Computed properties of VIrCoSn (F-43m)

VIrCoSn was modelled from MnRhCoSn (F-43m) by replacing Rh by Ir, then replacing Mn by V.

We optimised the atoms and lattice with plane-wave PBEsol in VASP, keeping the symmetry. We then ran r2SCAN (GPAW) on the result. For comparison we relaxed it with the machine-learned potential SevenNet-0.

Computing times, on virtual CPUs of a shared AMD EPYC server
Method | k-points | One run
PBEsol (VASP) | 10×10×10 | not given
r2SCAN (GPAW) | 10×10×10 | 5 min on 8 CPUs
RPA@PBEsol (VASP) | n/a | not given
SevenNet-0 | n/a | under 1 s on 1 CPU
PBEsol+DMFT (w2dynamics) | 18×18×18 | not given
One run is the wall time to compute the 4-atom cell from scratch, at fixed geometry with those k-points, plus any analysis of its bands, orbitals and charges, which differs between methods. The RPA's time for a cell covers about twenty starts of its program, on the primitive cell and several k-meshes, which count as one run. DMFT's k-points and times are for primitive cells, which can have fewer atoms, and one run covers its bands and all the iterations of its loop.

A machine-learned potential finds that this structure, once disturbed, distorts and gains at least 52 meV per atom. The Fermi velocity is from interpolated bands, which at times puts it 10 to 20% too low. The density of states is a broadened average over interpolated bands, and can be 20% or more from the value at the Fermi level itself. Bulk VIrCoSn was computed with parallel spins. At its relaxed geometry under PBEsol, the lower of two antiparallel starts ends about 60 meV per magnetic atom higher, and no other order was tried.

Property | PBEsol | SevenNet-0 | r2SCAN
Formation energy (eV/atom) | −0.133 | −0.188 | n/a
Spin moment per atom (μB) | 0.74 | n/a | 0.75
Volume per atom (Å³) | 14.42 | 14.89 | n/a
Density of states at E_F (states/eV per atom) | 0.98 | n/a | 0.52
Mean Fermi velocity (10⁵ m/s) | 1.6 | n/a | 2.2

It has no band gap in PBEsol, and the states at the Fermi level are mainly V d and Co d. Dynamical mean-field theory (PBEsol+DMFT in w2dynamics; U = 7.3 eV and J = 0.88 eV on Co d; U = 4.9 eV and J = 0.64 eV on V d) describes the paramagnet at 600 K. Such results depend on U and J. The paramagnet is a bad metal, in which d electrons of Co scatter too strongly to form quasiparticles, so it has no mass enhancement. It has unscreened d moments of up to 1.3 μB.

At 0 K, SevenNet-0 finds it unstable, with imaginary vibration at the zone centre (down to 35i cm⁻¹). The RPA's numerical error is about 5 meV per atom in a crystal with a clear gap and 15 in one without (40 in a magnetic metal), or at times three times that, so it doesn't resolve smaller differences. Its formation energies count from magnetic elements whose own energies can be 0.1 to 0.2 eV per atom off. In RPA@PBEsol (VASP), at the PBEsol geometry and so with some strain energy, this crystal's formation energy from the elements is −0.198 eV/atom.

The crystal is cubic (F-43m). Its primitive cell in POSCAR format:
VIrCoSn
1.0
-2.1683 3.0665 2.1683
0 0 4.3367
2.1683 3.0665 2.1683
V Co Ir Sn
1 1 1 1
Direct
0 0 0
0.75 0.75 0.75
0.25 0.25 0.25
0.5 0.5 0.5